Crystal record: WTiV2O8 (Pm)

The starting structure is that of VO2 (P4_2/mnm), with 1/4 of the V replaced by W and 1/4 of the V replaced by Ti in one ordered arrangement.

How was it computed?
VASP relaxed the cell in PBEsol, with PBE PAW potentials (O, Ti_sv, V_sv, W_sv), a 520 eV cutoff, Gaussian smearing of 0.1 eV. That geometry also served for LDA (Quantum ESPRESSO). A copy was also relaxed with the machine-learned potential PET-OMat-S.

Computing times, on virtual CPUs of a shared server
Method | k-points | One run
PBEsol (VASP) | 7×12×4 | not given
LDA (Quantum ESPRESSO) | 7×12×4 | 3.1 min on 16 CPUs
PET-OMat-S | n/a | under 1 s on 1 CPU
One run is the wall time to compute the 12-atom cell from scratch, at fixed geometry with those k-points, plus any analysis of its bands, orbitals and charges, which differs between methods.

PBEsol often misses the gap of magnetic compounds like this one. Bulk WTiV2O8 was computed with parallel spins. At its relaxed geometry under PBEsol, one antiparallel start ends about 130 meV per magnetic atom higher, and no other order was tried.

Where are the atoms?
Monoclinic, Pm (No. 6), with a = 4.636 Å, b = 2.875 Å, c = 9.289 Å, β = 90.9°
O 1a (0.722, 0, 0.146), 1a (0.290, 0, 0.352), 1b (0.792, 1/2, 0.399), 1b (0.217, 1/2, 0.098), 1a (0.688, 0, 0.651), 1a (0.301, 0, 0.849), 1b (0.802, 1/2, 0.898), 1b (0.189, 1/2, 0.601)
Ti 1a (0.989, 0, 0.516)
V 1a (0.006, 0, 0.986), 1b (0.503, 1/2, 0.757)
W 1b (0.500, 1/2, 0.246)

What does the calculation predict?
Property | Method and value
Formation energy (eV/atom) | PBEsol gives −2.530
Spin moment per atom (μB) | PBEsol gives 0.26, LDA gives 0.26
Volume per atom (Å³) | PBEsol gives 10.32, PET-OMat-S gives 11.06
Bulk modulus (GPa) | PET-OMat-S gives 193

It has no band gap in PBEsol, and the states at the Fermi level are mainly V d.

What is known of its stability?
At 0 K, PET-OMat-S finds no imaginary vibration in a supercell of 48 atoms.